Relaxed structures: In2Ga2Se3Te

Sheets with different numbers of (001) layers were taken from layered In2Ga2Se3Te, stacked as in the bulk. Indices refer to the conventional cell of the ordered crystal (Pm). On the hexagonal axes of the simpler crystal in which Se and Te aren't told apart, (001) is of the type {0001}. Each sheet stands free in vacuum, and its atoms and in-plane lattice relaxed.

In2Ga2Se3Te (Pm), relaxed in vdW-DF2 (VASP):
{"group": "Pm", "cell": {"a": 7.238, "b": 4.201, "c": 17.24, "beta": 91.1}, "sites": [["Ga", "1a", 0.3409, 0, 0.9096], ["Ga", "1a", 0.991, 0, 0.4245], ["Ga", "1b", 0.4776, 0.5, 0.4258], ["Ga", "1b", 0.8408, 0.5, 0.9103], ["In", "1a", 0.3507, 0, 0.0682], ["In", "1a", 0.9927, 0, 0.5829], ["In", "1b", 0.4903, 0.5, 0.5845], ["In", "1b", 0.8464, 0.5, 0.069], ["Se", "1a", 0.3149, 0, 0.3617], ["Se", "1a", 0.3285, 0, 0.6598], ["Se", "1a", 0.6719, 0, 0.8468], ["Se", "1a", 0.6847, 0, 0.1436], ["Se", "1b", 0.1713, 0.5, 0.8468], ["Se", "1b", 0.8292, 0.5, 0.6581], ["Te", "1b", 0.1881, 0.5, 0.1606], ["Te", "1b", 0.8143, 0.5, 0.3478]]}

In2Ga2Se3Te (Pm), relaxed in r2SCAN+D3(BJ)-ATM (our DFT code):
{"group": "Pm", "cell": {"a": 6.846, "b": 3.971, "c": 16.897, "beta": 90.9}, "sites": [["Ga", "1a", 0.3396, 0, 0.9116], ["Ga", "1a", 0.9945, 0, 0.4257], ["Ga", "1b", 0.4798, 0.5, 0.4267], ["Ga", "1b", 0.8403, 0.5, 0.9126], ["In", "1a", 0.3475, 0, 0.0661], ["In", "1a", 0.9939, 0, 0.5803], ["In", "1b", 0.4905, 0.5, 0.5815], ["In", "1b", 0.8444, 0.5, 0.0674], ["Se", "1a", 0.3187, 0, 0.3625], ["Se", "1a", 0.329, 0, 0.6586], ["Se", "1a", 0.6716, 0, 0.8492], ["Se", "1a", 0.6815, 0, 0.1431], ["Se", "1b", 0.1707, 0.5, 0.8486], ["Se", "1b", 0.8292, 0.5, 0.6566], ["Te", "1b", 0.1852, 0.5, 0.1601], ["Te", "1b", 0.817, 0.5, 0.3492]]}

In2Ga2Se3Te (Pm), relaxed in HSE06+D3 (VASP):
{"group": "Pm", "cell": {"a": 6.85, "b": 3.97, "c": 17.048, "beta": 90.84}, "sites": [["Ga", "1a", 0.34, 0, 0.9129], ["Ga", "1a", 0.9947, 0, 0.426], ["Ga", "1b", 0.4798, 0.5, 0.4269], ["Ga", "1b", 0.8408, 0.5, 0.9135], ["In", "1a", 0.3477, 0, 0.0666], ["In", "1a", 0.9935, 0, 0.5797], ["In", "1b", 0.4898, 0.5, 0.5808], ["In", "1b", 0.8446, 0.5, 0.0673], ["Se", "1a", 0.3188, 0, 0.3633], ["Se", "1a", 0.3282, 0, 0.6566], ["Se", "1a", 0.6719, 0, 0.8509], ["Se", "1a", 0.6817, 0, 0.1418], ["Se", "1b", 0.1715, 0.5, 0.8504], ["Se", "1b", 0.8284, 0.5, 0.6545], ["Te", "1b", 0.1845, 0.5, 0.1588], ["Te", "1b", 0.8173, 0.5, 0.3501]]}

In2Ga2Se3Te (Pm), relaxed in vdW-DF (SIESTA):
{"group": "Pm", "cell": {"a": 7.187, "b": 4.169, "c": 17.634, "beta": 90.9}, "sites": [["Ga", "1a", 0.3428, 0, 0.9128], ["Ga", "1a", 0.9907, 0, 0.4263], ["Ga", "1b", 0.4784, 0.5, 0.4277], ["Ga", "1b", 0.8429, 0.5, 0.9133], ["In", "1a", 0.3503, 0, 0.0666], ["In", "1a", 0.9904, 0, 0.5801], ["In", "1b", 0.4881, 0.5, 0.5817], ["In", "1b", 0.847, 0.5, 0.0673], ["Se", "1a", 0.3159, 0, 0.3641], ["Se", "1a", 0.3257, 0, 0.6561], ["Se", "1a", 0.6741, 0, 0.8504], ["Se", "1a", 0.6843, 0, 0.1409], ["Se", "1b", 0.1738, 0.5, 0.8503], ["Se", "1b", 0.8264, 0.5, 0.6545], ["Te", "1b", 0.1873, 0.5, 0.157], ["Te", "1b", 0.8154, 0.5, 0.3509]]}

A sheet of In2Ga2Se3Te (Pm), 1 layer, relaxed in r2SCAN+D3(BJ) (our DFT code):
8
Lattice="6.8486 0 0 0 3.9674 0 0 0 18.3135" pbc="T T F"
Te 5.526 1.984 6.543
Se 2.097 0 6.762
Ga 6.718 0 7.844
Ga 3.189 1.984 7.849
In 6.668 0 10.454
In 3.221 1.984 10.465
Se 5.518 1.984 11.74
Se 2.095 0 11.772

A sheet of In2Ga2Se3Te (Pm), 1 layer, relaxed in rVV10 (our DFT code):
8
Lattice="6.985 0 0 0 4.0476 0 0 0 18.3135" pbc="T T F"
Te 5.637 2.024 6.491
Se 2.138 0 6.71
Ga 6.849 0 7.82
Ga 3.255 2.024 7.827
In 6.8 0 10.478
In 3.286 2.024 10.492
Se 2.136 0 11.821
Se 5.628 2.024 11.79

A sheet of In2Ga2Se3Te (Pm), 1 layer, relaxed in vdW-DF2 (VASP):
8
Lattice="7.206 0 0 0 4.1772 0 0 0 18.3135" pbc="T T F"
Te 5.815 2.089 6.448
Se 2.203 0 6.689
Ga 7.06 0 7.783
Ga 3.361 2.089 7.803
In 7.014 0 10.508
In 3.395 2.089 10.536
Se 2.202 0 11.846
Se 5.811 2.089 11.818

A sheet of In2Ga2Se3Te (Pm), 1 layer, relaxed in r2SCAN+D3(BJ)-ATM (our DFT code):
8
Lattice="6.8521 0 0 0 3.9693 0 0 0 18.3135" pbc="T T F"
Te 5.529 1.985 6.544
Se 2.098 0 6.763
Ga 6.721 0 7.844
Ga 3.19 1.985 7.849
In 6.672 0 10.454
In 3.223 1.985 10.465
Se 5.52 1.985 11.739
Se 2.097 0 11.771

A sheet of In2Ga2Se3Te (Pm), 1 layer, relaxed in HSE06+D3 (VASP):
8
Lattice="6.86 0 0 0 3.9719 0 0 0 18.3135" pbc="T T F"
Te 5.534 1.986 6.54
Se 2.101 0 6.761
Ga 6.728 0 7.842
Ga 3.194 1.986 7.847
In 6.68 0 10.463
In 3.227 1.986 10.473
Se 5.527 1.986 11.737
Se 2.099 0 11.767

A sheet of In2Ga2Se3Te (Pm), 1 layer, relaxed in vdW-DF (SIESTA):
8
Lattice="7.1689 0 0 0 4.1524 0 0 0 18.3135" pbc="T T F"
Te 5.786 2.076 6.452
Se 2.195 0 6.684
Ga 7.019 0 7.793
Ga 3.347 2.076 7.81
In 6.977 0 10.501
In 3.376 2.076 10.524
Se 2.191 0 11.846
Se 5.78 2.076 11.82

A sheet of In2Ga2Se3Te (Pm), 2 layers, relaxed in r2SCAN+D3(BJ) (our DFT code):
16
Lattice="6.8399 0 0 0 3.9653 0 0 0 26.6489" pbc="T T F"
Te 5.521 1.983 6.492
Se 2.096 0 6.712
Ga 6.709 0 7.796
Ga 3.186 1.983 7.799
In 6.66 0 10.405
In 3.219 1.983 10.413
Se 2.095 0 11.718
Se 5.512 1.983 11.69
Se 4.383 0 14.904
Se 0.963 1.983 14.892
Ga 2.097 0 15.969
Ga 5.526 1.983 15.976
In 2.109 0 18.58
In 5.515 1.983 18.587
Se 4.381 0 19.862
Te 0.971 1.983 20.168

A sheet of In2Ga2Se3Te (Pm), 2 layers, relaxed in rVV10 (our DFT code):
16
Lattice="6.9913 0 0 0 4.0538 0 0 0 26.6489" pbc="T T F"
Te 5.645 2.027 6.474
Se 2.142 0 6.693
Ga 6.857 0 7.801
Ga 3.259 2.027 7.805
In 6.807 0 10.459
In 3.291 2.027 10.47
Se 2.141 0 11.795
Se 5.635 2.027 11.769
Se 4.481 0 14.821
Se 0.983 2.027 14.81
Ga 2.144 0 15.915
Ga 5.647 2.027 15.925
In 2.157 0 18.576
In 5.635 2.027 18.587
Se 4.476 0 19.883
Te 0.993 2.027 20.183

A sheet of In2Ga2Se3Te (Pm), 2 layers, relaxed in vdW-DF2 (VASP):
16
Lattice="7.218 0 0 0 4.186 0 0 0 26.6489" pbc="T T F"
Te 5.815 2.093 6.29
Se 2.196 0 6.53
Ga 7.063 0 7.62
Ga 3.356 2.093 7.639
In 7.015 0 10.346
In 3.39 2.093 10.372
Se 2.197 0 11.678
Se 5.811 2.093 11.653
Se 4.638 0 14.93
Se 1.03 2.093 14.923
Ga 2.23 0 16.028
Ga 5.844 2.093 16.031
In 2.239 0 18.759
In 5.825 2.093 18.762
Se 4.632 0 20.046
Te 1.033 2.093 20.358

A sheet of In2Ga2Se3Te (Pm), 2 layers, relaxed in r2SCAN+D3(BJ)-ATM (our DFT code):
16
Lattice="6.8459 0 0 0 3.9688 0 0 0 26.6489" pbc="T T F"
Te 5.525 1.984 6.473
Se 2.097 0 6.693
Ga 6.715 0 7.775
Ga 3.188 1.984 7.779
In 6.666 0 10.385
In 3.221 1.984 10.394
Se 2.097 0 11.698
Se 5.516 1.984 11.67
Se 4.388 0 14.924
Se 0.965 1.984 14.912
Ga 2.099 0 15.988
Ga 5.532 1.984 15.995
In 2.112 0 18.6
In 5.52 1.984 18.608
Se 4.385 0 19.881
Te 0.972 1.984 20.187

A sheet of In2Ga2Se3Te (Pm), 2 layers, relaxed in HSE06+D3 (VASP):
16
Lattice="6.8499 0 0 0 3.9685 0 0 0 26.6489" pbc="T T F"
Te 5.527 1.984 6.414
Se 2.099 0 6.636
Ga 6.719 0 7.718
Ga 3.191 1.984 7.723
In 6.669 0 10.339
In 3.223 1.984 10.349
Se 2.097 0 11.639
Se 5.519 1.984 11.611
Se 4.392 0 14.978
Se 0.967 1.984 14.966
Ga 2.103 0 16.041
Ga 5.537 1.984 16.046
In 2.113 0 18.663
In 5.521 1.984 18.669
Se 4.387 0 19.935
Te 0.971 1.984 20.238

A sheet of In2Ga2Se3Te (Pm), 2 layers, relaxed in vdW-DF (SIESTA):
16
Lattice="7.1753 0 0 0 4.1589 0 0 0 26.6489" pbc="T T F"
Te 5.79 2.079 6.203
Se 2.196 0 6.434
Ga 7.025 0 7.542
Ga 3.348 2.079 7.558
In 6.983 0 10.25
In 3.38 2.079 10.272
Se 2.194 0 11.59
Se 5.786 2.079 11.566
Se 4.6 0 15.017
Se 1.013 2.079 15.014
Ga 2.206 0 16.129
Ga 5.796 2.079 16.13
In 2.219 0 18.84
In 5.782 2.079 18.842
Se 4.598 0 20.144
Te 1.017 2.079 20.433

A sheet of In2Ga2Se3Te (Pm), 3 layers, relaxed in r2SCAN+D3(BJ) (our DFT code):
24
Lattice="6.8428 0 0 0 3.9675 0 0 0 34.9306" pbc="T T F"
Te 5.52 1.984 6.443
Se 2.093 0 6.662
Ga 6.709 0 7.745
Ga 3.184 1.984 7.748
In 6.66 0 10.354
In 3.217 1.984 10.362
Se 5.511 1.984 11.638
Se 2.093 0 11.666
Se 0.962 1.984 14.842
Se 4.39 0 14.853
Ga 2.102 0 15.91
Ga 5.528 1.984 15.928
In 2.117 0 18.518
In 5.518 1.984 18.541
Se 4.381 0 19.815
Te 0.983 1.984 20.104
Te 5.272 1.984 23.265
Se 1.86 0 23.486
Ga 6.469 0 24.559
Ga 2.943 1.984 24.577
In 6.424 0 27.169
In 2.977 1.984 27.191
Se 1.852 0 28.496
Se 5.276 1.984 28.458

A sheet of In2Ga2Se3Te (Pm), 3 layers, relaxed in rVV10 (our DFT code):
24
Lattice="7.0019 0 0 0 4.062 0 0 0 34.9306" pbc="T T F"
Te 5.652 2.031 6.506
Se 2.143 0 6.722
Ga 6.867 0 7.828
Ga 3.261 2.031 7.831
In 6.815 0 10.485
In 3.293 2.031 10.495
Se 2.143 0 11.817
Se 5.641 2.031 11.789
Se 4.49 0 14.808
Se 0.978 2.031 14.8
Ga 2.148 0 15.886
Ga 5.649 2.031 15.911
In 2.162 0 18.543
In 5.637 2.031 18.574
Se 4.474 0 19.871
Te 1.003 2.031 20.149
Te 5.395 2.031 23.107
Se 1.91 0 23.328
Ga 6.622 0 24.42
Ga 3.017 2.031 24.449
In 6.579 0 27.079
In 3.049 2.031 27.113
Se 1.896 0 28.432
Se 5.406 2.031 28.387

A sheet of In2Ga2Se3Te (Pm), 3 layers, relaxed in vdW-DF2 (VASP):
24
Lattice="7.2269 0 0 0 4.193 0 0 0 34.9306" pbc="T T F"
Te 5.824 2.096 6.133
Se 2.2 0 6.374
Ga 7.073 0 7.46
Ga 3.36 2.096 7.48
In 7.027 0 10.188
In 3.399 2.096 10.215
Se 2.204 0 11.518
Se 5.822 2.096 11.493
Se 4.661 0 14.753
Se 1.044 2.096 14.751
Ga 2.25 0 15.843
Ga 5.862 2.096 15.852
In 2.268 0 18.575
In 5.852 2.096 18.587
Se 4.658 0 19.878
Te 1.063 2.096 20.173
Te 5.546 2.096 23.405
Se 1.938 0 23.646
Ga 6.802 0 24.728
Ga 3.091 2.096 24.763
In 6.76 0 27.458
In 3.127 2.096 27.498
Se 1.931 0 28.799
Se 5.556 2.096 28.762

A sheet of In2Ga2Se3Te (Pm), 3 layers, relaxed in r2SCAN+D3(BJ)-ATM (our DFT code):
24
Lattice="6.8514 0 0 0 3.9724 0 0 0 34.9306" pbc="T T F"
Te 5.527 1.986 6.423
Se 2.096 0 6.641
Ga 6.719 0 7.723
Ga 3.188 1.986 7.726
In 6.669 0 10.333
In 3.221 1.986 10.341
Se 2.096 0 11.643
Se 5.518 1.986 11.614
Se 0.966 1.986 14.843
Se 4.398 0 14.854
Ga 2.107 0 15.91
Ga 5.538 1.986 15.927
In 2.121 0 18.519
In 5.527 1.986 18.542
Se 4.389 0 19.814
Te 0.985 1.986 20.104
Te 5.276 1.986 23.288
Se 1.859 0 23.509
Ga 6.475 0 24.581
Ga 2.944 1.986 24.598
In 6.43 0 27.192
In 2.977 1.986 27.213
Se 1.851 0 28.516
Se 5.28 1.986 28.477

A sheet of In2Ga2Se3Te (Pm), 3 layers, relaxed in vdW-DF (SIESTA):
24
Lattice="7.1808 0 0 0 4.1621 0 0 0 34.9306" pbc="T T F"
Te 5.818 2.081 5.944
Se 2.218 0 6.174
Ga 7.053 0 7.281
Ga 3.372 2.081 7.296
In 7.009 0 9.989
In 3.401 2.081 10.011
Se 2.214 0 11.329
Se 5.808 2.081 11.301
Se 1.022 2.081 14.748
Se 4.614 0 14.75
Ga 2.219 0 15.856
Ga 5.809 2.081 15.865
In 2.241 0 18.568
In 5.806 2.081 18.581
Se 4.617 0 19.883
Te 1.044 2.081 20.163
Te 5.501 2.081 23.599
Se 1.913 0 23.833
Ga 6.741 0 24.934
Ga 3.062 2.081 24.959
In 6.703 0 27.644
In 3.093 2.081 27.675
Se 1.906 0 28.991
Se 5.504 2.081 28.959
